Orthorhombic BaAg2P4 from first principles

BaAg2P4 was derived from BaAu2P4 (Fddd) by replacing Au by Ag.

Our DFT code relaxed the cell in HSE06, with our DFT code's soft PAW datasets, plane waves to 420 eV, Gaussian smearing of 0.02 eV. That geometry also served for TM (VASP). A copy was also relaxed with r2SCAN (our DFT code) and r2SCAN+rVV10 (our DFT code).

Computing times, on virtual CPUs of a shared AMD EPYC server
Method | k-points | One run
HSE06 (our DFT code) | 5×5×5 | 82 s on 8 CPUs
r2SCAN (our DFT code) | 5×5×5 | 98 s on 1 CPU
TM (VASP) | 5×5×5 | not given
r2SCAN+rVV10 (our DFT code) | 5×5×5 | 54 s on 1 CPU
HSEsol (VASP) | 3×3×3 | not given
One run is the wall time to compute the 14-atom cell from scratch, at fixed geometry with those k-points, plus any analysis of its bands, orbitals and charges, which differs between methods.

The formation energy's elemental references include orthorhombic P. TM is Tao and Mo's meta-GGA, which comes from an expansion of the density matrix. TM typically makes a semiconductor's gap 1.0 eV too narrow.

The crystal is orthorhombic (Fddd). Its primitive cell in POSCAR format:
BaAg2P4
1.0
0.9768 -3.1956 4.3046
-0.9768 3.1956 4.3046
-9.8436 -6.5032 0
P Ba Ag
8 2 4
Direct
0.146 0.1201 0.3414
0.104 0.1299 0.1586
0.5126 0.2212 0.3414
0.7374 0.0288 0.1586
0.2212 0.5126 0.6586
0.0288 0.7374 0.8414
0.1201 0.146 0.6586
0.1299 0.104 0.8414
0.75 0.75 0.5
0.5 0.5 0
0.5904 0.9096 0.8191
0.6596 0.3404 0.6809
0.9096 0.5904 0.1809
0.3404 0.6596 0.3191

Method | Band gap (eV) | Formation energy (eV/atom) | Volume per atom (Å³) | Highest TO phonon at Γ (cm⁻¹)
HSE06 | 0.36 | −0.338 | 23.25 | 461
r2SCAN | 0.15 | −0.368 | 23.14 | 448
TM | 0.00 | n/a | n/a | n/a
r2SCAN+rVV10 | 0.16 | −0.361 | 22.49 | n/a

The machine-learned potential MACE-MPA-0 has no result, as it relaxes the crystal to another structure.

At 0 K, HSE06 finds a vibration that is very soft or unstable, though PBEsol in the program GPAW finds no imaginary vibration at the zone centre.